Tetragonal KLaCo2O6 from first principles

The starting structure is that of SrCoO3 (P4/mbm), with Sr replaced by equal parts of K and La in one ordered arrangement.

How was it computed?
PBEsol: plane-wave DFT (VASP), gave the structure
MACE-MPA-0: machine-learned potential, relaxed for itself

Computing times, on virtual CPUs of a shared server
Method | k-points | One run
PBEsol (VASP) | 6×6×9 | 2.3 min on 8 CPUs
MACE-MPA-0 | n/a | under 1 s on 1 CPU
One run is the wall time to compute the 10-atom cell from scratch, at fixed geometry with those k-points, plus any analysis of its bands, orbitals and charges, which differs between methods.

A machine-learned potential finds that this structure, once disturbed, distorts and gains at least 22 meV per atom. The density of states is a broadened average over interpolated bands, and can be 20% or more from the value at the Fermi level itself. PBEsol often misses the gap of magnetic compounds like this one. The spins were started parallel, and another order may lie lower.

Where are the atoms?
The crystal is tetragonal (P4/mmm). Its primitive cell in extended XYZ format, in Å:
10
Lattice="5.3814 0 0 0 5.3814 0 0 0 3.7225" pbc="T T T"
O 1.254 4.128 0
O 4.128 1.254 0
O 1.254 1.254 0
O 4.128 4.128 0
O 0 2.691 1.861
O 2.691 0 1.861
K 2.691 2.691 1.861
Co 2.691 0 0
Co 0 2.691 0
La 0 0 1.861

What does the calculation predict?
Formation energy (eV/atom): PBEsol gives −1.722
Spin moment per atom (μB): PBEsol gives 0.48
Volume per atom (Å³): PBEsol gives 10.78, MACE-MPA-0 gives 11.55
Bulk modulus (GPa): MACE-MPA-0 gives 134
Density of states at E_F (states/eV per atom): PBEsol gives 0.67

It has no band gap in PBEsol, and the states at the Fermi level are mainly Co d and O p.

What is known of its stability?
At 0 K, MACE-MPA-0 finds it unstable, with imaginary vibration at the zone centre (down to 205i cm⁻¹).